Relaxed structures: ScBiO3

Films of ScBiO3 were cut with (001) or (100) faces. Each has the bulk's composition, and bare surfaces. Indices refer to the conventional cell of the ordered crystal (Pnma). The in-plane lattice was held at the bulk's, and all atoms relaxed.

ScBiO3 (Pnma), relaxed in r2SCAN+D3(BJ)-ATM:
{"group": "Pnma", "cell": {"a": 5.853, "b": 8.014, "c": 5.535}, "sites": [["Bi", "4c", 0.0412, 0.25, 0.4897], ["O", "4c", 0.0353, 0.75, 0.1163], ["O", "8d", 0.1906, 0.5548, 0.6821], ["Sc", "4a", 0, 0, 0]]}

The (001) surface of ScBiO3 (Pnma), 11.1 Å film, relaxed in HSE06:
40
Lattice="5.8651 0 0 0 8.0135 0 0 0 23.3382" pbc="T T F"
O 1.72 0.427 6.699
O 1.72 3.579 6.699
Bi 2.793 6.01 7.041
Bi 2.989 2.003 7.21
O 0.671 6.01 7.381
Sc 0.143 4.017 7.8
Sc 0.143 8.003 7.8
O 5.608 2.003 8.295
O 3.92 4.568 8.325
O 3.92 7.452 8.325
O 2.748 2.003 9.38
O 1.032 4.323 9.532
O 1.032 7.697 9.532
Sc 2.965 0.017 10.142
Sc 2.965 3.99 10.142
Bi 0.246 2.003 10.429
Bi 5.6 6.01 10.374
O 3.139 6.01 10.869
O 4.716 0.426 11.237
O 4.716 3.581 11.237
O 1.784 0.426 12.102
O 1.784 3.581 12.102
O 0.206 6.01 12.469
Bi 3.178 2.003 12.91
Bi 2.667 6.01 12.965
Sc 0.032 0.017 13.196
Sc 0.032 3.99 13.196
O 3.964 4.323 13.806
O 3.964 7.697 13.806
O 5.68 2.003 13.958
O 2.676 2.003 15.043
O 0.987 4.568 15.014
O 0.987 7.452 15.014
Sc 3.076 4.017 15.539
Sc 3.076 8.003 15.539
O 3.604 6.01 15.958
Bi 0.056 2.003 16.128
Bi 5.725 6.01 16.297
O 4.652 0.427 16.639
O 4.652 3.579 16.639

The (001) surface of ScBiO3 (Pnma), 11.1 Å film, relaxed in PBEsol:
40
Lattice="5.8336 0 0 0 7.9919 0 0 0 23.3382" pbc="T T F"
O 1.77 0.368 6.704
O 1.77 3.628 6.704
Bi 2.754 5.994 7.07
Bi 3.013 1.998 7.273
O 0.6 5.994 7.37
Sc 0.14 4.004 7.779
Sc 0.14 7.984 7.779
O 5.586 1.998 8.213
O 3.929 4.548 8.389
O 3.929 7.44 8.389
O 2.729 1.998 9.448
O 1.01 4.292 9.515
O 1.01 7.696 9.515
Sc 2.938 0.009 10.185
Sc 2.938 3.987 10.185
Bi 5.52 5.994 10.328
Bi 0.278 1.998 10.416
O 3.102 5.994 10.865
O 4.673 0.436 11.294
O 4.673 3.559 11.294
O 1.756 0.436 12.045
O 1.756 3.559 12.045
O 0.185 5.994 12.473
Bi 3.195 1.998 12.922
Bi 2.603 5.994 13.01
Sc 0.021 0.009 13.154
Sc 0.021 3.987 13.154
O 3.927 4.292 13.824
O 3.927 7.696 13.824
O 5.646 1.998 13.89
O 1.012 4.548 14.949
O 1.012 7.44 14.949
O 2.669 1.998 15.125
Sc 3.057 4.004 15.559
Sc 3.057 7.984 15.559
O 3.517 5.994 15.968
Bi 0.096 1.998 16.065
Bi 5.671 5.994 16.268
O 4.687 0.368 16.634
O 4.687 3.628 16.634

The (001) surface of ScBiO3 (Pnma), 11.1 Å film, relaxed in r2SCAN:
40
Lattice="5.867 0 0 0 8.0347 0 0 0 23.3382" pbc="T T F"
O 1.737 0.416 6.695
O 1.737 3.601 6.695
Bi 2.789 6.026 7.04
Bi 3.008 2.009 7.216
O 0.649 6.026 7.369
Sc 0.139 4.027 7.784
Sc 0.139 8.025 7.784
O 5.611 2.009 8.27
O 3.928 4.579 8.338
O 3.928 7.474 8.338
O 2.756 2.009 9.396
O 1.027 4.329 9.52
O 1.027 7.723 9.52
Sc 2.962 0.015 10.153
Sc 2.962 4.002 10.153
Bi 0.255 2.009 10.423
Bi 5.59 6.026 10.358
O 3.131 6.026 10.862
O 4.715 0.427 11.256
O 4.715 3.59 11.256
O 1.781 0.427 12.082
O 1.781 3.59 12.082
O 0.198 6.026 12.476
Bi 3.188 2.009 12.915
Bi 2.656 6.026 12.98
Sc 0.029 0.015 13.185
Sc 0.029 4.002 13.185
O 3.961 4.329 13.818
O 3.961 7.723 13.818
O 5.689 2.009 13.942
O 0.994 4.579 15
O 0.994 7.474 15
O 2.678 2.009 15.068
Sc 3.072 4.027 15.554
Sc 3.072 8.025 15.554
O 3.583 6.026 15.969
Bi 0.075 2.009 16.123
Bi 5.723 6.026 16.298
O 4.67 0.416 16.644
O 4.67 3.601 16.644

The (100) surface of ScBiO3 (Pnma), 8.8 Å film, relaxed in r2SCAN+D3(BJ)-ATM:
30
Lattice="8.0138 0 0 0 5.5352 0 0 0 21.07" pbc="T T F"
O 4.269 4.635 6.713
O 7.752 4.635 6.713
Bi 2.003 0.001 7.245
O 6.01 2.169 7.294
Bi 6.01 0.012 7.734
Sc 4.124 2.924 7.713
Sc 7.897 2.924 7.713
O 2.003 3.454 7.773
O 0.55 1.043 8.681
O 3.457 1.043 8.681
O 4.435 3.753 9.489
O 7.586 3.753 9.489
Bi 2.003 2.694 10.167
O 6.01 0.652 10.315
Sc 0 0 10.535
Sc 4.007 0 10.535
O 2.003 4.883 10.755
Bi 6.01 2.841 10.903
O 0.428 1.782 11.581
O 3.579 1.782 11.581
O 4.557 4.492 12.389
O 7.463 4.492 12.389
O 6.01 2.082 13.297
Bi 2.003 5.523 13.336
Sc 0.117 2.611 13.357
Sc 3.89 2.611 13.357
O 2.003 3.366 13.776
Bi 6.01 5.534 13.825
O 0.262 0.901 14.357
O 3.745 0.901 14.357
